Computed properties of Hf2FeGe (Cmcm)

This crystal was modelled from Hf2FeSi (Cmcm) by replacing Si by Ge.

We optimised the atoms and lattice with plane-wave PBEsol, keeping the symmetry. We then ran the hybrid HSE06 and r2SCAN on the result. For comparison we relaxed it with the machine-learned potential MACE-MPA-0.

Computing times, on virtual CPUs of a shared AMD EPYC server
Method | k-points | One run
PBEsol | 12×10×12 | 92 s on 4 CPUs
r2SCAN | 12×10×12 | 1.9 min on 4 CPUs
HSE06 | 10×8×10 | 2.4 min on 16 CPUs
MACE-MPA-0 | n/a | under 1 s on 1 CPU
PBEsol+DMFT (w2dynamics) | 10×8×10 | not given
One run is the wall time to compute the 8-atom cell from scratch, at fixed geometry with those k-points, plus any analysis of its bands, orbitals and charges, which differs between methods. DMFT's k-points and times are for primitive cells, which can have fewer atoms, and one run covers its bands and all the iterations of its loop.

HSE06 tends to make a metal's bands too wide and its moments too large, so a GGA is often nearer to measurement. The density of states is a broadened average over interpolated bands, and can be 20% or more from the value at the Fermi level itself. Bulk Hf2FeGe was computed with parallel spins. At its relaxed geometry under PBEsol, one antiparallel start ends within 15 meV per magnetic atom, so the true order is left open.

Property | Method and value
Formation energy (eV/atom) | PBEsol gives −0.546, MACE-MPA-0 gives −0.479
Spin moment per atom (μB) | PBEsol gives 0.11, HSE06 gives 0.24, r2SCAN gives 0.18
Volume per atom (Å³) | PBEsol gives 16.37, MACE-MPA-0 gives 16.77
Bulk modulus (GPa) | MACE-MPA-0 gives 129
Density of states at E_F (states/eV per atom) | PBEsol gives 0.51, HSE06 gives 0.34, r2SCAN gives 0.45

It has no band gap in PBEsol, and the states at the Fermi level are mainly Hf d and Fe d. It has none in HSE06 either. Dynamical mean-field theory (PBEsol+DMFT in w2dynamics; U = 6.6 eV and J = 0.82 eV on Fe d) describes the paramagnet at 600 K. Such results depend on U and J. The paramagnet is a Fermi liquid. It has a mass enhancement of 1.4 and no large unscreened d moment.

At 0 K, MACE-MPA-0 finds no imaginary vibration in a supercell of 64 atoms.

The crystal is orthorhombic (Cmcm). Its primitive cell in extended XYZ format, in Å:
8
Lattice="3.3267 0 0 0 0 4.1267 1.6634 -9.54 0" pbc="T T T"
Ge 3.327 -2.987 3.095
Ge 1.663 -6.553 1.032
Fe 1.663 -1.105 3.095
Fe 3.327 -8.435 1.032
Hf 1.663 -8.425 3.095
Hf 3.327 -1.115 1.032
Hf 3.327 -5.763 3.095
Hf 1.663 -3.777 1.032